Relaxed structures: Ti2Ga

Shear strain was applied to Ti2Ga between [001] and [100]. The strain is the decrease of the right angle between them, in hundredths of a radian. Indices refer to the conventional cell of the ordered crystal (Cmcm). Only the atoms relaxed in the strained cells.

Ti2Ga (Cmcm), relaxed in r2SCAN (VASP):
{"group": "Cmcm", "cell": {"a": 3.034, "b": 13.971, "c": 4.562}, "sites": [["Ga", "4c", 0, 0.3958, 0.75], ["Ti", "4c", 0, 0.0696, 0.75], ["Ti", "4c", 0, 0.2645, 0.25]]}

Ti2Ga (Cmcm), relaxed in PBEsol (GPAW):
{"group": "Cmcm", "cell": {"a": 2.993, "b": 13.918, "c": 4.537}, "sites": [["Ga", "4c", 0, 0.3953, 0.75], ["Ti", "4c", 0, 0.0685, 0.75], ["Ti", "4c", 0, 0.266, 0.25]]}

Ti2Ga (Cmcm), +1.5% shear strain between [001] and [100], relaxed in r2SCAN (VASP):
{"group": "C2/c", "cell": {"a": 3.034, "b": 13.97, "c": 4.562, "beta": 90.86}, "sites": [["Ga", "4e", 0, 0.3958, 0.25], ["Ti", "4e", 0, 0.0696, 0.25], ["Ti", "4e", 0, 0.2645, 0.75]]}

Ti2Ga (Cmcm), +1.5% shear strain between [001] and [100], relaxed in PBEsol (GPAW):
{"group": "C2/c", "cell": {"a": 2.994, "b": 13.917, "c": 4.537, "beta": 90.86}, "sites": [["Ga", "4e", 0, 0.3954, 0.25], ["Ti", "4e", 0, 0.0685, 0.25], ["Ti", "4e", 0, 0.266, 0.75]]}

Ti2Ga (Cmcm), +3% shear strain between [001] and [100], relaxed in r2SCAN (VASP):
{"group": "C2/c", "cell": {"a": 3.034, "b": 13.97, "c": 4.562, "beta": 91.72}, "sites": [["Ga", "4e", 0, 0.3958, 0.25], ["Ti", "4e", 0, 0.0695, 0.25], ["Ti", "4e", 0, 0.2645, 0.75]]}

Ti2Ga (Cmcm), +3% shear strain between [001] and [100], relaxed in PBEsol (GPAW):
{"group": "C2/c", "cell": {"a": 2.994, "b": 13.917, "c": 4.537, "beta": 91.72}, "sites": [["Ga", "4e", 0, 0.3954, 0.75], ["Ti", "4e", 0, 0.0684, 0.75], ["Ti", "4e", 0, 0.2659, 0.25]]}

Ti2Ga (Cmcm), +4.5% shear strain between [001] and [100], relaxed in r2SCAN (VASP):
{"group": "C2/c", "cell": {"a": 3.035, "b": 13.97, "c": 4.563, "beta": 92.58}, "sites": [["Ga", "4e", 0, 0.3958, 0.25], ["Ti", "4e", 0, 0.0694, 0.25], ["Ti", "4e", 0, 0.2644, 0.75]]}

Ti2Ga (Cmcm), +4.5% shear strain between [001] and [100], relaxed in PBEsol (GPAW):
{"group": "C2/c", "cell": {"a": 2.995, "b": 13.917, "c": 4.538, "beta": 92.58}, "sites": [["Ga", "4e", 0, 0.3955, 0.75], ["Ti", "4e", 0, 0.0683, 0.75], ["Ti", "4e", 0, 0.2658, 0.25]]}
